Magnetic moments of V3BiSb (R-3m)

The starting structure is that of V3Sb2 (R-3m), with the Sb on one of its sites replaced by Bi.

VASP relaxed the atoms and the lattice in PBE, with PBE PAW potentials (V_pv, Sb, Bi), a 520 eV cutoff, Gaussian smearing of 0.1 eV and 6×6×6 k-points along the computed cell's own vectors. The spins are collinear and spin–orbit coupling is left out, so no moment has an orbital part. An atom's moment is the part within a sphere round it, so the atoms' moments needn't add up to the cell's.

Computing times, on virtual CPUs of a shared Intel Xeon server
Method | k-points | Work | Runs | Total CPU time
PBE (VASP) | 6×6×6 | 1 cell of 10 atoms, relaxed | 7 | 6.1 h
A total includes any relaxation, mostly from another method's geometry, and further runs for band edges, spin states, other properties or references, whose cells and meshes can differ.

A machine-learned potential finds that the relaxed structure, once disturbed, distorts and gains about 12 meV per atom or more. The PBE formation energy is against the pure elements, each relaxed by the same method, and has no fitted corrections. In a test on known compounds, such values lay typically 0.05 eV per atom from measured enthalpies, and over 0.18 in one case of ten. It doesn't show whether the crystal is stable against other compounds.

The crystal is trigonal (R-3m). Its 10-atom cell in POSCAR format:
V3BiSb
1.0
-5.5556 0 0
2.7778 -4.8113 0
2.7778 1.6038 7.0644
V Sb Bi
6 2 2
Direct
0.7371 0.601 0.3381
0.7371 0.1362 0.3381
0.202 0.601 0.3381
0.798 0.399 0.6619
0.2629 0.399 0.6619
0.2629 0.8638 0.6619
0.2256 0.1128 0.3384
0.7744 0.8872 0.6616
0.6608 0.3304 0.9912
0.3392 0.6696 0.0088

Spin moments in μB, in the same order of atoms:
PBE: 0.00 0.00 0.00 0.00 0.00 0.00 0.00 0.00 0.00 0.00

Property | Method and value
Net spin moment of the 10-atom cell | PBE gives 0.00 μB
Formation energy | PBE gives −0.008 eV/atom
Volume | PBE gives 18.88 Å³ per atom

In PBE the state given has no atom with a moment of 0.1 μB or more, and no gap or one of under 0.1 eV. Its spins started with sizes of 2.5 μB on V. The crystal was first relaxed from a start with parallel spins, and two other patterns of signs were then tried at that geometry. Both ended with much the same moments as the first. An order that wasn't tried may lie lower. The relaxation kept the symmetry of the atoms and their starting spins. Any distortions of under 0.02 Å were then averaged out.